Computed properties of VIr8Ni2 (C2/m)

The starting structure is a calculated one from the Alexandria database (agm005969793).

How was it computed?
Our DFT code relaxed the cell in r2SCAN, with our DFT code's soft PAW datasets, plane waves to 500 eV, Gaussian smearing of 0.1 eV. That geometry also served for the hybrid HSE06 (our DFT code). A copy was also relaxed with PBEsol (our DFT code) and the machine-learned potential PET-OMat-S.

Computing times, on virtual CPUs of a shared AMD EPYC server
Method | k-points | One run
r2SCAN (our DFT code) | 9×6×9 | 89 s on 2 CPUs
r2SCAN (VASP) | 9×6×9 | not given
PBEsol (our DFT code) | 9×6×9 | 2.5 min on 1 CPU
r2SCAN (our DFT code, second run) | 9×6×9 | 58 s on 2 CPUs
MS1 (VASP) | 9×6×9 | not given
HSE06 (our DFT code) | 9×6×9 | 2.1 min on 16 CPUs
PET-OMat-S | n/a | under 1 s on 1 CPU
One run is the wall time to compute the 11-atom cell from scratch, at fixed geometry with those k-points, plus any analysis of its bands, orbitals and charges, which differs between methods.

The properties listed below are for a state with no moment on Ni. HSE06 tends to make a metal's bands too wide and its moments too large, so a GGA is often nearer to measurement. The density of states is a broadened average over interpolated bands, and can be 20% or more from the value at the Fermi level itself.

Where are the atoms?
data_VIr8Ni2
_symmetry_space_group_name_H-M 'C2/m'
_symmetry_Int_Tables_number 12
_cell_length_a 13.582
_cell_length_b 3.783
_cell_length_c 6
_cell_angle_alpha 90
_cell_angle_beta 105.8
_cell_angle_gamma 90
loop_
_atom_site_label
_atom_site_fract_x
_atom_site_fract_y
_atom_site_fract_z
V1 0 0 0
Ni1 0.2736 0 0.3679
Ir1 0.0939 0 0.4537
Ir2 0.8184 0 0.0906
Ir3 0.6354 0 0.1798
Ir4 0.4568 0 0.2684

What does the calculation predict?
Property | r2SCAN | HSE06 | PBEsol | PET-OMat-S
Formation energy (eV/atom) | −0.156 | n/a | −0.150 | −0.158
Volume per atom (Å³) | 13.48 | n/a | 13.33 | 13.78
Bulk modulus (GPa) | n/a | n/a | 340 | 301
Density of states within 0.4 eV of E_F (states/eV per atom) | 0.95 | 0.69 | 0.99 | n/a
Shear modulus (GPa) | n/a | n/a | 185 | 159
Debye temperature from elasticity (K) | n/a | n/a | 433 | 404

It has no band gap in r2SCAN, and the states at the Fermi level are mainly Ir d and Ni d. It has none in HSE06 either.

What is known of its stability?
At 0 K, PBEsol finds no imaginary vibration at the zone centre.